Computed properties of Y2AgHgGa4Al2 (C222)

Y2AgHgGa4Al2 was derived from LaAgGa2Al (I-4m2) by replacing La by Y, then replacing 50% of the Ag by Hg in an ordered pattern.

Structure relaxed by r2SCAN in a DFT program. Relaxed separately: the hybrid HSE06 and PBEsol.

Computing times, on virtual CPUs of a shared AMD EPYC server
Method | k-points | One run
r2SCAN | 6×6×6 | 1.8 min on 1 CPU
PBEsol | 6×6×6 | 62 s on 1 CPU
r2SCAN+D3(BJ)-ATM | 6×6×6 | 83 s on 1 CPU
HSE06 | 6×6×6 | 91 s on 8 CPUs
HSE12 | 6×6×6 | 1.8 min on 8 CPUs
One run is the wall time to compute the 10-atom cell from scratch, at fixed geometry with those k-points, plus any analysis of its bands, orbitals and charges, which differs between methods.

HSE06 tends to make a metal's bands too wide and its moments too large, so a GGA is often nearer to measurement. The density of states is a broadened average over interpolated bands, and can be 20% or more from the value at the Fermi level itself.

Property | r2SCAN | HSE06 | PBEsol
Formation energy (eV/atom) | −0.447 | −0.456 | −0.448
Volume per atom (Å³) | 19.38 | 19.55 | 18.95
Bulk modulus (GPa) | n/a | 83 | 88
Density of states within 0.4 eV of E_F (states/eV per atom) | 0.26 | 0.23 | 0.29
Shear modulus (GPa) | n/a | n/a | 44

It has no band gap in r2SCAN. It has none in HSE06 or HSE12 either.

At 0 K, r2SCAN finds no imaginary vibration at the zone centre. Its r2SCAN energy of mixing from YAgGa2Al and YHgGa2Al in the I-4m2 structure is −11 meV/atom.

The crystal is orthorhombic (C222). Its primitive cell in JSON:
{"lattice_angstrom": [[-4.1858, 4.1858, 0.0], [-4.1843, -4.1843, 0.0], [-2.0921, -2.0921, 5.5318]], "species": ["Al", "Al", "Ga", "Ga", "Ga", "Ga", "Hg", "Ag", "Y", "Y"], "fractional": [[0.75, 0.0, 0.5], [0.25, 0.5, 0.5], [0.0061, 0.6153, 0.7845], [0.4939, 0.1002, 0.7845], [0.4939, 0.8998, 0.2155], [0.0061, 0.3847, 0.2155], [0.75, 0.5, 0.5], [0.25, 0.0, 0.5], [0.9985, 0.0, 0.0], [0.5015, 0.5, 0.0]]}